Relaxed structures from a DFT study of Se on O's site in HfO2 (P21/c)

They can include metastable forms and reference structures, such as a clean host or a free molecule. Learned potentials proposed many of the starting structures, and made any amorphous part.

A periodic cell (Hf24O47Se), relaxed in r2SCAN:
72
Lattice="5.9776 -5.1817 -5.2301 5.9776 5.1817 -5.2301 3.3847 0 10.4407" pbc="T T T"
O 8.455 0.862 -7.019
Hf 10.188 -0.224 -6.768
Hf 7.329 2.435 -6.383
Hf 7.281 -2.773 -6.313
O 9.025 -1.759 -6.065
O 10.836 1.189 -5.256
O 6.214 -1.163 -5.246
O 11.345 -1.282 -5.114
O 6.215 3.977 -5.127
O 8.087 1.872 -4.493
O 8.02 -3.44 -4.415
Hf 9.745 -2.368 -4.165
Hf 6.948 0.405 -3.893
Hf 11.929 0.132 -3.614
O 8.688 -0.745 -3.535
O 5.21 -3.996 -2.753
O 5.322 1.361 -2.8
O 10.415 1.363 -2.711
Se 6.103 -1.45 -2.531
O 10.874 -1.342 -2.481
O 5.789 3.829 -2.507
O 7.675 0.968 -1.909
O 7.602 -4.399 -1.765
O 2.472 0.905 -1.829
O 12.681 0.806 -1.735
Hf 4.14 -0.155 -1.505
Hf 9.274 -0.22 -1.541
Hf 14.437 -0.214 -1.541
Hf 6.439 2.374 -1.123
Hf 11.497 2.354 -1.114
Hf 6.53 -3.062 -0.813
O 3.058 -1.67 -0.813
O 8.156 3.464 -0.81
O 8.208 -1.779 -0.74
O 9.936 1.229 -0.138
O 4.867 1.262 -0.139
O 10.504 -1.265 0.113
O 5.361 -1.262 0.202
O 7.183 1.698 0.765
O 12.208 1.732 0.798
O 7.231 -3.521 1.007
Hf 8.952 -2.359 1.127
Hf 3.823 -2.315 1.114
Hf 8.88 2.799 1.061
Hf 0.863 0.227 1.538
Hf 6.008 0.228 1.52
Hf 11.096 0.193 1.506
O 7.739 -0.85 1.788
O 12.808 -0.883 1.792
O 2.62 -0.841 1.813
O 7.696 4.269 1.83
O 9.547 -3.847 2.508
O 4.426 1.345 2.489
O 9.544 1.341 2.46
O 10.047 -1.331 2.685
O 10.034 3.866 2.692
O 4.928 -1.322 2.753
O 6.737 0.876 3.414
Hf 3.38 -0.232 3.706
Hf 8.464 -0.185 3.656
Hf 5.566 2.375 4.145
O 7.264 -1.741 4.337
O 7.292 3.45 4.401
O 9.139 1.349 5.025
O 9.097 -3.896 5.088
O 4.003 1.243 5.119
O 4.483 -1.273 5.333
O 6.317 1.723 6.018
Hf 7.937 -2.434 6.166
Hf 8.02 2.832 6.288
Hf 5.143 0.214 6.731
O 6.844 -0.863 6.992

A periodic cell (Hf24O47Se, charge +2), relaxed in r2SCAN:
72
Lattice="5.9776 -5.1817 -5.2301 5.9776 5.1817 -5.2301 3.3847 0 10.4407" pbc="T T T"
O 8.454 0.911 -7.027
Hf 10.172 -0.173 -6.744
Hf 7.307 2.448 -6.368
Hf 7.313 -2.782 -6.339
O 9 -1.669 -6.003
O 6.176 -1.068 -5.299
O 10.833 1.192 -5.198
O 11.345 -1.292 -5.101
O 6.204 4.014 -5.106
O 8.183 -3.622 -4.568
O 8.071 1.772 -4.472
Hf 9.813 -2.464 -4.211
Hf 9.76 2.857 -4.132
Hf 6.785 0.457 -3.865
Hf 11.923 0.129 -3.592
O 8.292 -1.049 -3.384
Se 6.716 -2.007 -2.951
O 5.285 1.342 -2.766
O 10.33 1.324 -2.692
O 5.192 -3.736 -2.63
O 10.733 -1.324 -2.527
O 5.758 3.881 -2.497
O 2.543 0.918 -1.858
O 7.572 0.869 -1.884
O 7.556 -4.448 -1.678
O 12.662 0.813 -1.738
Hf 4.149 -0.151 -1.512
Hf 14.439 -0.2 -1.536
Hf 9.267 -0.194 -1.447
Hf 6.464 2.409 -1.105
Hf 11.466 2.359 -1.143
O 3.034 -1.654 -0.787
O 8.199 3.418 -0.818
Hf 6.514 -2.984 -0.705
O 8.181 -1.73 -0.661
O 9.924 1.243 -0.105
O 4.888 1.263 -0.135
O 5.378 -1.278 0.052
O 10.509 -1.241 0.107
O 7.18 1.716 0.776
O 12.22 1.755 0.76
O 7.253 -3.533 1.039
Hf 8.987 -2.359 1.145
Hf 8.886 2.817 1.078
Hf 6.033 0.214 1.512
Hf 11.104 0.23 1.519
Hf 0.888 0.256 1.572
O 2.572 -0.872 1.834
O 7.747 -0.844 1.786
O 12.83 -0.808 1.808
O 7.685 4.261 1.854
O 9.61 -3.861 2.51
O 4.427 1.318 2.484
O 9.54 1.359 2.477
O 4.916 -1.341 2.675
O 10.066 -1.326 2.674
O 10.061 3.884 2.693
O 6.724 0.897 3.393
Hf 8.459 -0.143 3.624
Hf 3.363 -0.219 3.707
Hf 5.553 2.39 4.135
O 7.232 -1.719 4.295
O 7.264 3.49 4.416
O 9.089 1.414 5.047
O 9.125 -3.856 5.092
O 4.013 1.257 5.12
O 4.511 -1.256 5.322
O 6.314 1.738 6.009
Hf 7.923 -2.397 6.065
Hf 7.994 2.885 6.286
Hf 5.172 0.216 6.714
O 7.021 -0.851 7.045

A periodic cell (Hf24O47Se, charge +4), relaxed in r2SCAN:
72
Lattice="5.9776 -5.1817 -5.2301 5.9776 5.1817 -5.2301 3.3847 0 10.4407" pbc="T T T"
Hf 10.275 -0.19 -6.812
O 8.38 0.78 -6.837
O 8.876 -1.543 -5.905
O 10.815 1.198 -5.299
O 6.16 -1.387 -5.154
O 11.275 -1.282 -5.131
O 6.213 3.927 -5.124
Hf 7.686 -0.05 -4.972
O 8.032 -3.465 -4.445
O 8.038 1.799 -4.382
Hf 9.778 -2.473 -4.083
Hf 9.748 2.797 -4.121
Hf 11.946 0.17 -3.658
O 8.613 -0.884 -3.382
O 5.33 -3.642 -2.672
Se 6.411 -0.008 -2.73
O 10.355 1.294 -2.706
O 5.251 1.364 -2.577
O 10.901 -1.377 -2.488
O 5.785 3.865 -2.509
O 7.586 -4.385 -1.768
O 12.672 0.842 -1.794
O 2.455 0.882 -1.808
Hf 14.382 -0.223 -1.57
O 7.524 0.78 -1.621
Hf 9.404 -0.269 -1.48
Hf 4.035 -0.19 -1.364
Hf 11.459 2.353 -1.124
Hf 6.422 2.505 -0.963
Hf 6.491 -2.908 -0.93
O 8.151 -1.768 -0.832
O 2.994 -1.746 -0.786
O 8.188 3.406 -0.835
O 9.925 1.212 -0.118
O 5.349 -1.29 0.042
O 4.819 1.263 -0.048
O 10.471 -1.287 0.123
O 7.18 -3.505 0.848
O 12.199 1.692 0.829
O 7.131 1.77 0.853
Hf 8.911 -2.401 1.097
Hf 8.896 2.794 1.089
Hf 0.928 0.22 1.547
Hf 5.997 0.191 1.51
Hf 11.054 0.159 1.53
O 7.726 -0.866 1.752
O 12.842 -0.862 1.821
O 2.637 -0.821 1.779
O 7.691 4.294 1.796
O 9.543 -3.873 2.478
O 4.414 1.303 2.54
O 9.564 1.347 2.461
O 4.916 -1.362 2.698
O 10.015 -1.351 2.736
O 10.032 3.89 2.676
O 6.71 0.839 3.396
Hf 3.372 -0.224 3.703
Hf 8.373 -0.224 3.655
Hf 10.576 -2.894 4.104
Hf 10.594 2.517 4.091
Hf 5.579 2.336 4.15
O 7.212 -1.752 4.376
O 7.301 3.424 4.423
O 9.201 1.198 4.999
O 9.069 -3.973 5.099
O 4.025 1.233 5.14
O 4.514 -1.278 5.334
O 6.376 1.664 6.023
Hf 7.9 -2.479 6.175
Hf 8.045 2.807 6.258
Hf 5.157 0.197 6.716
O 7.088 -0.881 7.139

A periodic cell (Hf24O47Se, charge -2), relaxed in r2SCAN:
72
Lattice="5.9776 -5.1817 -5.2301 5.9776 5.1817 -5.2301 3.3847 0 10.4407" pbc="T T T"
O 8.463 0.889 -7.017
Hf 10.274 -0.198 -6.715
Hf 7.316 2.428 -6.367
Hf 7.297 -2.765 -6.34
O 9.014 -1.739 -6.069
O 6.216 -1.166 -5.253
O 10.581 1.296 -5.227
O 11.271 -1.385 -5.108
O 6.189 3.99 -5.144
O 8.018 -3.448 -4.474
O 7.992 1.915 -4.441
Hf 9.724 -2.363 -4.15
Hf 6.926 0.379 -3.867
Hf 11.929 0.156 -3.756
O 8.665 -0.732 -3.535
O 5.213 -4.021 -2.796
O 5.303 1.366 -2.792
O 10.398 1.354 -2.689
Se 6.074 -1.495 -2.471
O 10.858 -1.355 -2.502
O 5.839 3.825 -2.526
O 7.728 -4.291 -1.897
O 2.468 0.906 -1.853
O 7.658 0.951 -1.879
O 12.689 0.819 -1.757
Hf 14.416 -0.198 -1.572
Hf 4.135 -0.171 -1.489
Hf 9.292 -0.227 -1.548
Hf 11.502 2.333 -1.133
Hf 6.432 2.382 -1.125
Hf 6.487 -3.199 -0.769
O 8.259 -1.796 -0.758
O 3.007 -1.648 -0.805
O 8.162 3.466 -0.83
O 4.859 1.247 -0.145
O 9.938 1.235 -0.125
O 10.545 -1.244 0.112
O 5.319 -1.24 0.209
O 7.178 1.719 0.767
O 12.222 1.727 0.783
O 7.187 -3.391 1.077
Hf 3.812 -2.329 1.121
Hf 8.937 -2.335 1.092
Hf 8.889 2.808 1.05
Hf 0.877 0.234 1.524
Hf 6.001 0.227 1.502
Hf 11.125 0.203 1.53
O 12.828 -0.885 1.803
O 2.621 -0.824 1.794
O 7.758 -0.798 1.77
O 7.708 4.29 1.791
O 9.549 -3.841 2.474
O 4.455 1.334 2.469
O 9.543 1.351 2.463
O 10.043 -1.319 2.673
O 10.03 3.867 2.686
O 4.941 -1.324 2.751
O 6.738 0.881 3.414
Hf 3.371 -0.222 3.674
Hf 8.459 -0.183 3.651
Hf 5.559 2.388 4.124
O 7.265 -1.73 4.332
O 7.293 3.449 4.383
O 9.117 1.33 5.031
O 9.096 -3.88 5.052
O 4.011 1.249 5.104
O 4.487 -1.272 5.329
O 6.319 1.728 6.006
Hf 7.957 -2.432 6.162
Hf 8.024 2.844 6.288
Hf 5.142 0.218 6.715
O 6.827 -0.874 6.985

A periodic cell (Hf24O47Se, charge -1, atomic moments summing to 0.7 μB), relaxed in r2SCAN:
72
Lattice="5.9776 -5.1817 -5.2301 5.9776 5.1817 -5.2301 3.3847 0 10.4407" pbc="T T T"
O 8.452 0.875 -7.021
Hf 10.212 -0.209 -6.752
Hf 7.316 2.434 -6.374
Hf 7.285 -2.769 -6.332
O 9.012 -1.745 -6.076
O 6.21 -1.164 -5.255
O 10.678 1.259 -5.243
O 11.297 -1.32 -5.129
O 6.199 3.985 -5.139
O 8.023 -3.444 -4.456
O 8.028 1.897 -4.465
Hf 9.738 -2.361 -4.168
Hf 6.934 0.389 -3.881
Hf 11.935 0.16 -3.698
O 8.675 -0.739 -3.541
O 5.218 -4.02 -2.764
O 5.31 1.365 -2.799
O 10.402 1.359 -2.7
Se 6.072 -1.48 -2.509
O 10.87 -1.344 -2.505
O 5.806 3.832 -2.516
O 7.688 -4.337 -1.851
O 7.664 0.958 -1.894
O 2.468 0.904 -1.844
O 12.678 0.806 -1.745
Hf 9.282 -0.226 -1.55
Hf 14.423 -0.203 -1.56
Hf 4.139 -0.165 -1.499
Hf 11.498 2.342 -1.128
Hf 6.434 2.381 -1.128
Hf 6.52 -3.16 -0.769
O 8.232 -1.794 -0.751
O 3.027 -1.659 -0.816
O 8.157 3.471 -0.824
O 9.933 1.234 -0.134
O 4.859 1.264 -0.149
O 10.524 -1.249 0.105
O 5.328 -1.24 0.201
O 7.173 1.72 0.766
O 12.216 1.733 0.79
O 7.198 -3.413 1.08
Hf 3.816 -2.328 1.109
Hf 8.944 -2.34 1.11
Hf 8.882 2.81 1.052
Hf 0.875 0.232 1.526
Hf 6.003 0.232 1.506
Hf 11.104 0.203 1.511
O 12.812 -0.882 1.794
O 2.619 -0.836 1.799
O 7.754 -0.806 1.773
O 7.706 4.291 1.803
O 9.546 -3.84 2.489
O 4.441 1.342 2.472
O 9.541 1.351 2.459
O 4.936 -1.326 2.744
O 10.044 -1.32 2.676
O 10.032 3.87 2.686
O 6.732 0.877 3.415
Hf 3.381 -0.228 3.681
Hf 8.458 -0.18 3.652
Hf 5.56 2.386 4.128
O 7.266 -1.738 4.333
O 7.293 3.448 4.387
O 9.123 1.339 5.027
O 9.094 -3.886 5.07
O 4.006 1.248 5.108
O 4.487 -1.273 5.326
O 6.313 1.73 6.009
Hf 7.948 -2.429 6.166
Hf 8.019 2.838 6.283
Hf 5.139 0.218 6.719
O 6.835 -0.863 6.982

A periodic cell (Hf24O47Se, charge +1, atomic moments summing to 0.8 μB), relaxed in r2SCAN:
72
Lattice="5.9776 -5.1817 -5.2301 5.9776 5.1817 -5.2301 3.3847 0 10.4407" pbc="T T T"
O 8.454 0.869 -7.015
Hf 10.17 -0.218 -6.756
Hf 7.325 2.448 -6.386
Hf 7.284 -2.78 -6.312
O 9.029 -1.747 -6.071
O 6.191 -1.172 -5.224
O 10.84 1.181 -5.245
O 11.351 -1.291 -5.119
O 6.226 3.979 -5.132
O 8.076 1.891 -4.471
O 8.016 -3.422 -4.409
Hf 9.756 -2.377 -4.162
Hf 6.964 0.402 -3.926
Hf 11.927 0.117 -3.603
O 8.697 -0.743 -3.544
O 5.338 1.354 -2.804
O 5.25 -3.851 -2.733
O 10.388 1.35 -2.705
Se 6.182 -1.473 -2.498
O 10.877 -1.355 -2.48
O 5.776 3.865 -2.512
O 7.588 0.84 -1.877
O 2.477 0.892 -1.813
O 7.595 -4.432 -1.749
O 12.668 0.791 -1.729
Hf 9.293 -0.238 -1.53
Hf 14.435 -0.215 -1.544
Hf 4.14 -0.15 -1.496
Hf 11.481 2.346 -1.131
Hf 6.43 2.385 -1.121
O 8.181 3.412 -0.857
Hf 6.557 -3.094 -0.769
O 3.076 -1.686 -0.826
O 8.215 -1.8 -0.734
O 9.932 1.217 -0.138
O 4.857 1.268 -0.137
O 10.505 -1.268 0.114
O 5.375 -1.255 0.18
O 7.174 1.709 0.76
O 12.206 1.74 0.783
O 7.24 -3.527 1.043
Hf 8.964 -2.362 1.14
Hf 3.833 -2.313 1.102
Hf 8.881 2.794 1.053
Hf 0.882 0.228 1.529
Hf 6.017 0.227 1.517
Hf 11.095 0.196 1.505
O 2.634 -0.817 1.784
O 7.755 -0.84 1.779
O 12.84 -0.836 1.781
O 7.702 4.268 1.819
O 9.565 -3.848 2.512
O 4.428 1.337 2.495
O 9.547 1.346 2.455
O 4.93 -1.332 2.733
O 10.06 -1.325 2.696
O 10.044 3.87 2.684
O 6.74 0.869 3.415
Hf 8.466 -0.175 3.646
Hf 3.392 -0.235 3.699
Hf 5.573 2.367 4.151
O 7.258 -1.748 4.308
O 7.3 3.444 4.4
O 9.144 1.349 5.017
O 9.094 -3.898 5.09
O 4.011 1.233 5.126
O 4.491 -1.277 5.325
O 6.319 1.732 6.035
Hf 7.906 -2.419 6.121
Hf 8.025 2.837 6.282
Hf 5.147 0.21 6.732
O 6.892 -0.856 6.998

A periodic cell (Hf24O47Se, charge +3, atomic moments summing to 0.8 μB), relaxed in r2SCAN:
72
Lattice="5.9776 -5.1817 -5.2301 5.9776 5.1817 -5.2301 3.3847 0 10.4407" pbc="T T T"
O 8.469 0.847 -7.06
Hf 10.157 -0.227 -6.754
Hf 7.28 -2.741 -6.357
Hf 7.288 2.353 -6.374
O 9.026 -1.721 -6.022
O 10.865 1.214 -5.329
O 6.243 -1.305 -5.06
O 11.357 -1.266 -5.111
O 6.26 3.933 -5.132
O 8.196 -3.625 -4.558
O 8.101 1.733 -4.452
Hf 9.845 -2.3 -4.099
Hf 9.861 2.659 -4.13
Hf 6.967 0.312 -3.791
Hf 12.036 0.138 -3.682
O 8.546 -0.933 -3.402
O 5.517 1.564 -2.857
O 5.383 -3.7 -2.73
O 10.43 1.253 -2.727
O 10.917 -1.346 -2.498
O 5.811 3.962 -2.478
Se 4.851 -0.678 -2.283
O 7.67 -4.336 -1.846
O 2.408 0.841 -1.824
O 7.594 0.799 -1.819
O 12.757 0.819 -1.823
Hf 9.318 -0.244 -1.513
Hf 6.484 2.387 -1.118
Hf 6.504 -2.917 -0.986
O 8.225 3.431 -0.92
O 3.032 -1.824 -0.812
O 8.116 -1.742 -0.81
Hf 3.38 0.075 -0.295
O 9.984 1.227 -0.15
O 4.912 1.339 -0.044
O 10.462 -1.294 0.094
O 5.351 -1.266 0.179
O 7.212 -3.52 0.798
O 7.233 1.718 0.763
O 12.261 1.701 0.753
Hf 8.952 2.778 1.028
Hf 8.923 -2.384 1.076
Hf 6.112 0.221 1.529
Hf 11.101 0.186 1.492
O 2.725 -0.775 1.578
Hf 0.817 0.192 1.593
O 7.779 -0.87 1.774
O 12.874 -0.83 1.767
O 7.779 4.283 1.759
O 9.55 1.319 2.448
O 9.552 -3.843 2.459
O 4.469 1.325 2.493
O 4.911 -1.393 2.708
O 10.063 -1.326 2.708
O 10.095 3.838 2.669
O 6.756 0.821 3.43
Hf 8.499 4.925 3.638
Hf 3.434 -0.216 3.679
Hf 8.478 -0.22 3.685
Hf 5.56 -2.851 4.075
Hf 5.598 2.36 4.131
O 7.337 -1.819 4.285
O 7.328 3.422 4.35
O 9.156 1.235 5.041
O 9.172 -3.964 5.086
O 4.019 1.225 5.103
O 4.561 -1.263 5.309
O 6.327 1.726 6.036
Hf 8.012 -2.565 6.084
Hf 8.032 2.843 6.25
Hf 5.118 0.231 6.707
O 7.037 -0.857 6.827

A periodic cell (Hf24O47Se), relaxed in r2SCAN:
72
Lattice="5.9776 -5.1817 -5.2301 5.9776 5.1817 -5.2301 3.3847 0 10.4407" pbc="T T T"
O 8.486 0.861 -7.038
Hf 10.231 -0.196 -6.778
Hf 7.28 -2.776 -6.309
Hf 7.323 2.376 -6.339
O 9.003 -1.708 -6.049
O 10.735 1.337 -5.338
O 6.238 3.928 -5.154
O 6.218 -1.252 -5.113
O 11.282 -1.256 -5.133
O 8.019 -3.453 -4.384
O 7.997 1.772 -4.391
Hf 9.757 -2.362 -4.163
Hf 9.732 2.796 -4.124
Hf 12.02 0.247 -3.782
Hf 6.862 0.215 -3.712
O 8.581 -0.859 -3.438
O 5.288 -3.803 -2.782
O 5.291 1.321 -2.75
O 10.388 1.299 -2.73
O 5.744 3.761 -2.588
O 10.901 -1.352 -2.534
O 5.743 -1.274 -2.516
O 7.561 0.785 -1.78
O 12.704 0.754 -1.81
O 2.462 0.892 -1.805
Hf 9.345 -0.226 -1.551
Hf 14.463 -0.228 -1.584
Hf 4.168 -0.136 -1.544
Se 7.327 -4.733 -1.174
Hf 6.492 2.385 -1.129
Hf 6.275 -2.541 -1.007
O 8.413 3.18 -0.945
O 8.132 -1.753 -0.828
O 3.051 -1.713 -0.826
O 10.03 1.198 -0.113
O 4.885 1.31 -0.145
O 10.463 -1.284 0.085
O 5.283 -1.144 0.122
O 12.304 1.718 0.78
O 7.163 1.817 0.815
Hf 8.947 2.782 1.036
O 6.992 -3.156 1.079
Hf 8.851 -2.365 1.092
Hf 0.877 0.173 1.462
Hf 11.129 0.195 1.507
Hf 6.047 0.276 1.5
O 7.811 -0.717 1.727
O 7.784 4.352 1.703
O 12.851 -0.854 1.761
O 2.666 -0.803 1.799
O 9.528 -3.837 2.465
O 4.446 1.31 2.491
O 9.568 1.346 2.48
O 5.045 -1.409 2.665
O 10.031 -1.337 2.709
O 10.064 3.848 2.685
O 6.719 0.837 3.433
Hf 3.644 -0.32 3.702
Hf 8.468 -0.199 3.675
Hf 5.629 -2.892 4.095
Hf 5.577 2.403 4.133
O 7.339 -1.775 4.337
O 7.328 3.421 4.359
O 9.113 -3.939 5.064
O 4.058 1.229 5.106
O 9.122 1.254 5.077
O 4.602 -1.281 5.319
O 6.316 1.748 6.033
Hf 8.017 -2.368 6.28
Hf 8.038 2.791 6.275
Hf 5.139 0.235 6.732
O 6.857 -0.839 6.994

A periodic cell (Hf24O47Se, charge +2), relaxed in r2SCAN:
72
Lattice="5.9776 -5.1817 -5.2301 5.9776 5.1817 -5.2301 3.3847 0 10.4407" pbc="T T T"
O 8.461 0.831 -7.02
Hf 10.144 -0.262 -6.742
Hf 7.262 -2.811 -6.308
Hf 7.299 2.344 -6.335
O 9.012 -1.794 -6.012
O 10.699 1.251 -5.284
O 6.178 3.873 -5.158
O 6.25 -1.321 -5.061
O 11.359 -1.243 -5.147
O 8.099 -3.645 -4.374
O 7.944 1.808 -4.377
Hf 9.851 -2.366 -4.168
Hf 9.652 2.814 -4.075
Hf 6.875 0.204 -3.703
Hf 11.974 0.204 -3.717
O 8.688 -0.701 -3.543
O 5.341 -3.914 -2.65
O 5.289 1.34 -2.726
O 10.413 1.337 -2.706
O 5.693 -1.292 -2.466
O 10.914 -1.348 -2.514
O 5.804 3.847 -2.513
Se 8.18 -3.104 -2.31
O 12.755 0.894 -1.876
O 7.618 0.845 -1.802
O 2.449 0.871 -1.799
Hf 9.37 -0.168 -1.569
Hf 14.42 -0.247 -1.575
Hf 4.154 -0.151 -1.517
Hf 6.468 2.373 -1.113
Hf 6.088 -2.695 -0.97
O 8.08 -1.752 -0.787
O 3.03 -1.723 -0.773
O 8.155 3.552 -0.8
O 10.006 1.247 -0.135
O 4.906 1.291 -0.146
O 10.413 -1.294 0.09
O 5.271 -1.221 0.172
O 7.173 -3.571 0.63
O 7.237 1.702 0.753
O 12.322 1.663 0.802
Hf 8.905 -2.437 1.089
Hf 8.917 2.799 1.082
Hf 0.742 0.056 1.426
Hf 6.104 0.222 1.502
Hf 11.111 0.174 1.504
O 7.732 -0.972 1.815
O 12.835 -0.916 1.815
O 7.702 4.272 1.805
O 2.53 -0.836 1.927
O 4.643 1.277 2.44
O 9.519 -3.875 2.481
O 9.563 1.297 2.466
O 4.938 -1.369 2.745
O 10.059 -1.381 2.727
O 10.025 3.824 2.712
O 6.835 0.855 3.406
Hf 3.51 -0.288 3.712
Hf 8.494 -0.251 3.703
Hf 5.612 2.347 4.105
Hf 5.614 -2.839 4.152
O 7.268 3.459 4.42
O 7.316 -1.734 4.461
O 9.112 -3.967 5.115
O 4.021 1.223 5.089
O 9.121 1.208 5.092
O 4.527 -1.288 5.343
O 6.305 1.684 6.012
Hf 8.011 -2.376 6.334
Hf 7.994 2.742 6.294
Hf 5.13 0.189 6.75
O 6.818 -0.891 7.047

A periodic cell (Hf24O47Se, charge +4), relaxed in r2SCAN:
72
Lattice="5.9776 -5.1817 -5.2301 5.9776 5.1817 -5.2301 3.3847 0 10.4407" pbc="T T T"
O 8.503 0.875 -7.054
Hf 10.169 -0.252 -6.765
Hf 7.275 -2.757 -6.305
Hf 7.291 2.334 -6.343
O 9.026 -1.729 -5.942
O 10.689 1.25 -5.272
O 11.415 -1.242 -5.185
O 6.176 3.875 -5.16
O 6.226 -1.276 -5.073
O 7.99 1.679 -4.405
O 8.075 -3.474 -4.267
Hf 10.02 -2.464 -4.263
Hf 9.624 2.807 -4.063
Hf 12.007 0.206 -3.74
Hf 6.734 0.252 -3.701
O 8.398 -1.114 -3.307
O 5.267 1.339 -2.741
O 10.397 1.288 -2.729
O 5.428 -3.92 -2.636
O 10.877 -1.334 -2.577
O 5.681 -1.299 -2.453
O 5.818 3.845 -2.546
Se 8.176 -2.68 -2.405
O 7.679 0.9 -1.884
O 12.791 0.938 -1.942
O 2.457 0.908 -1.765
Hf 14.44 -0.232 -1.585
Hf 4.123 -0.176 -1.508
Hf 9.426 -0.086 -1.497
Hf 6.537 2.391 -1.151
Hf 6.057 -2.696 -0.933
O 8.026 -1.609 -0.814
O 8.199 3.554 -0.801
O 2.985 -1.698 -0.721
O 4.953 1.276 -0.176
O 10.041 1.278 -0.113
O 10.405 -1.275 0.073
O 5.237 -1.237 0.191
O 7.23 -3.616 0.492
O 7.258 1.687 0.726
O 12.374 1.632 0.777
Hf 8.931 -2.442 1.065
Hf 8.929 2.811 1.093
Hf 0.758 0.062 1.404
Hf 6.138 0.198 1.491
Hf 11.128 0.186 1.521
O 7.726 -1.016 1.817
O 12.82 -0.93 1.84
O 7.701 4.26 1.809
O 2.533 -0.767 1.963
O 4.609 1.223 2.416
O 9.537 -3.861 2.451
O 9.567 1.299 2.472
O 4.958 -1.421 2.741
O 10.066 -1.363 2.721
O 10.031 3.833 2.713
O 6.828 0.866 3.376
Hf 3.605 -0.327 3.728
Hf 8.493 -0.242 3.693
Hf 5.613 2.358 4.076
Hf 5.668 -2.839 4.155
O 7.241 3.504 4.419
O 7.314 -1.709 4.478
O 3.973 1.258 5.006
O 9.155 -3.942 5.1
O 9.092 1.238 5.088
O 4.563 -1.272 5.35
O 6.275 1.692 5.979
Hf 8.018 -2.377 6.329
Hf 7.967 2.768 6.273
Hf 5.143 0.201 6.76
O 6.813 -0.898 7.075

A periodic cell (Hf24O47Se, charge -2), relaxed in r2SCAN:
72
Lattice="5.9776 -5.1817 -5.2301 5.9776 5.1817 -5.2301 3.3847 0 10.4407" pbc="T T T"
O 8.49 0.875 -7.052
Hf 10.28 -0.196 -6.746
Hf 7.321 -2.825 -6.363
Hf 7.309 2.366 -6.335
O 9.029 -1.707 -6.049
O 10.636 1.261 -5.247
O 6.255 -1.284 -5.104
O 11.345 -1.309 -5.118
O 6.211 3.938 -5.139
O 8.164 -3.671 -4.717
O 7.981 1.765 -4.444
Hf 9.736 -2.423 -4.165
Hf 9.707 2.792 -4.095
Hf 6.863 0.232 -3.713
Hf 11.96 0.192 -3.749
O 8.592 -0.807 -3.486
O 5.196 -3.823 -2.751
O 5.283 1.336 -2.763
O 10.402 1.324 -2.702
O 5.72 -1.281 -2.47
O 10.918 -1.327 -2.526
O 5.786 3.807 -2.546
Se 8.249 -3.388 -2.095
O 2.522 0.921 -1.947
O 7.65 0.971 -1.911
O 12.739 0.84 -1.833
Hf 14.459 -0.213 -1.558
Hf 9.284 -0.254 -1.544
Hf 4.176 -0.179 -1.537
Hf 6.44 2.375 -1.121
Hf 6.203 -2.755 -0.959
O 3.006 -1.688 -0.804
O 8.162 3.462 -0.772
O 7.876 -1.271 -0.505
O 4.919 1.26 -0.19
O 9.998 1.203 -0.122
O 10.448 -1.322 0.066
O 5.219 -1.225 0.173
O 7.247 1.67 0.752
O 12.3 1.691 0.79
O 7.103 -3.388 0.859
Hf 8.852 -2.347 1.044
Hf 8.914 2.79 1.083
Hf 6.117 0.176 1.474
Hf 11.136 0.185 1.518
Hf 0.867 0.236 1.555
O 12.847 -0.886 1.775
O 7.734 4.308 1.772
O 2.543 -0.923 1.914
O 7.727 -0.963 1.967
O 4.704 1.278 2.389
O 9.529 -3.85 2.463
O 9.562 1.32 2.483
O 4.97 -1.389 2.736
O 10.067 -1.332 2.687
O 10.039 3.85 2.704
O 6.846 0.864 3.421
Hf 3.46 -0.347 3.704
Hf 8.497 -0.253 3.732
Hf 5.597 -2.875 4.138
Hf 5.603 2.346 4.079
O 7.294 -1.738 4.448
O 7.305 3.455 4.371
O 9.103 -3.907 5.093
O 4.106 1.17 5.117
O 9.124 1.246 5.092
O 4.525 -1.339 5.348
O 6.356 1.71 5.976
Hf 8.039 -2.37 6.313
Hf 8.041 2.807 6.274
Hf 5.15 0.217 6.7
O 6.832 -0.889 7.008

A periodic cell (Hf24O47Se, charge -1, atomic moments summing to 0.7 μB), relaxed in r2SCAN:
72
Lattice="5.9776 -5.1817 -5.2301 5.9776 5.1817 -5.2301 3.3847 0 10.4407" pbc="T T T"
O 8.486 0.871 -7.059
Hf 10.221 -0.215 -6.75
Hf 7.304 -2.821 -6.369
Hf 7.308 2.364 -6.343
O 9.01 -1.705 -6.037
O 10.692 1.26 -5.284
O 6.247 -1.291 -5.091
O 11.331 -1.273 -5.119
O 6.219 3.925 -5.145
O 8.164 -3.688 -4.726
O 8.002 1.741 -4.462
Hf 9.73 -2.432 -4.153
Hf 9.701 2.787 -4.101
Hf 6.863 0.233 -3.711
Hf 11.949 0.19 -3.719
O 8.58 -0.83 -3.465
O 5.291 1.358 -2.76
O 5.259 -3.842 -2.729
O 10.404 1.318 -2.713
O 5.715 -1.267 -2.466
O 10.896 -1.338 -2.512
O 5.802 3.858 -2.523
Se 8.199 -3.441 -2.081
O 2.519 0.935 -1.952
O 7.657 0.992 -1.912
O 12.739 0.84 -1.833
Hf 14.455 -0.223 -1.565
Hf 4.164 -0.156 -1.533
Hf 9.277 -0.242 -1.535
Hf 6.445 2.395 -1.121
Hf 6.199 -2.691 -0.956
O 3.011 -1.689 -0.808
O 8.154 3.521 -0.77
O 7.87 -1.275 -0.51
O 4.922 1.283 -0.19
O 9.999 1.212 -0.127
O 10.433 -1.325 0.073
O 5.215 -1.208 0.178
O 7.257 1.68 0.739
O 7.113 -3.432 0.825
O 12.311 1.677 0.795
Hf 8.85 -2.355 1.05
Hf 8.917 2.8 1.084
Hf 0.869 0.221 1.484
Hf 6.128 0.191 1.472
Hf 11.12 0.181 1.507
O 12.836 -0.895 1.79
O 7.715 4.29 1.792
O 2.553 -0.931 1.903
O 7.717 -0.98 1.97
O 4.693 1.269 2.394
O 9.525 -3.851 2.46
O 9.562 1.321 2.476
O 4.988 -1.402 2.731
O 10.062 -1.329 2.693
O 10.039 3.851 2.7
O 6.85 0.871 3.41
Hf 3.512 -0.362 3.701
Hf 8.494 -0.253 3.735
Hf 5.608 -2.876 4.143
Hf 5.609 2.345 4.084
O 7.301 3.462 4.386
O 7.298 -1.74 4.462
O 9.106 -3.919 5.091
O 4.117 1.163 5.108
O 9.129 1.246 5.092
O 4.538 -1.344 5.348
O 6.364 1.706 5.974
Hf 8.03 -2.374 6.326
Hf 8.038 2.808 6.278
Hf 5.153 0.219 6.7
O 6.835 -0.888 7.016
